Trigonal NiZnGa2 from first principles

This crystal was derived from NiZnSn2 (P-3m1; itself made from SnCu by substitution) by replacing Sn by Ga.

Method
We optimised the atoms and lattice with plane-wave PBEsol in our DFT code, keeping the symmetry. For comparison we relaxed it with the machine-learned potential PET-OMat-S and optB86b-vdW (VASP).

Computing times, on virtual CPUs of a shared Intel Xeon (Granite Rapids) server
Method | k-points | One run
PBEsol (our DFT code) | 11×11×8 | 40 s on 1 CPU
optB86b-vdW (VASP) | 11×11×8 | not given
TPSS (VASP) | 11×11×8 | not given
PET-OMat-S | n/a | under 1 s on 1 CPU
One run is the wall time to compute the 4-atom cell from scratch, at fixed geometry with those k-points, plus any analysis of its bands, orbitals and charges, which differs between methods.

The density of states is a broadened average over interpolated bands, and can be 20% or more from the value at the Fermi level itself. PBEsol: This metal's shear constants change too much with the k-mesh or smearing to give. The properties listed below are for a state with no moment on Ni. The Fermi velocity is from interpolated bands, which at times puts it 10 to 20% too low.

Structure
{"space_group": "P-3m1 (No. 164)", "abc_angstrom": [3.882, 3.882, 4.773], "angles": [90, 90, 120], "sites": [["Ni", "1b", 0, 0, 0.5], ["Zn", "1a", 0, 0, 0], ["Ga", "2d", 0.3333, 0.6667, 0.3129]]}

Properties
Property | PBEsol | PET-OMat-S | optB86b-vdW
Formation energy (eV/atom) | −0.157 | −0.150 | −0.155
Volume per atom (Å³) | 15.57 | 16.57 | 15.96
Bulk modulus (GPa) | 78 | 39 | n/a
Density of states at E_F (states/eV per atom) | 0.52 | n/a | 0.52
Highest phonon at Γ (cm⁻¹) | 290 | 274 | n/a
Mean Fermi velocity (10⁵ m/s) | 7.7 | n/a | 7.8

It has no band gap in PBEsol, and the states at the Fermi level are mainly Ga p and Ni d.

Stability
At 0 K, PBEsol finds no imaginary vibration at the zone centre.